Relaxed structures: CaMg4O5

The amount of P in CaMg4O5 was varied, by putting it in place of one O atom (site 2 of 3) in cells of 30 and 10 atoms. In each cell the atoms and the lattice relaxed.

P substituting for O (site 2 of 3) in CaMg4O5 (R-3m), 6.67% P, spin-polarized, relaxed in PBEsol (VASP):
30
Lattice="4.6834 -2.704 0.0002 0.001 5.4097 -0.0001 -1.5607 0.9011 12.8529" pbc="T T T"
Ca 0 0 0.017
Ca 3.121 0.003 0.12
Ca 1.559 2.705 0.12
O 3.132 -1.808 1.527
O 1.549 0.896 1.532
O -0.001 3.62 1.532
Mg 1.561 -0.901 2.716
Mg -0.009 1.79 2.716
Mg 3.13 1.818 2.716
O -0.005 0.003 3.915
O 3.122 -0.004 3.906
O 1.565 2.708 3.906
Mg 1.562 0.902 5.073
Mg 0.001 3.606 5.072
Mg 3.122 -1.803 5.17
O 1.532 -0.885 6.289
O 0.031 1.822 6.289
O 3.121 1.768 6.289
Mg 0.157 -0.09 7.523
Mg 3.127 0.175 7.519
Mg 1.413 2.614 7.519
P 3.124 -1.804 8.899
O 1.563 0.899 8.899
O 0.003 3.607 8.899
Mg 1.416 -0.817 10.285
Mg 3.123 1.632 10.281
Mg 0.149 1.889 10.281
O 0.034 -0.02 11.502
O 3.121 0.041 11.501
O 1.526 2.686 11.501

P substituting for O (site 2 of 3) in CaMg4O5 (R-3m), 20% P, relaxed in PBEsol (VASP):
10
Lattice="-1.5673 2.7146 0 3.1346 0 0 -1.5673 -0.9049 -13.6931" pbc="T T T"
Ca 0 1.81 -13.434
O 0 0 -11.994
Mg -1.567 0.905 -10.81
O 0 1.81 -9.618
Mg 0 0 -8.426
O -1.567 0.905 -7.236
Mg 0 1.81 -6.031
P 0 0 -4.203
Mg 1.567 0.905 -2.376
O 0 1.81 -1.183
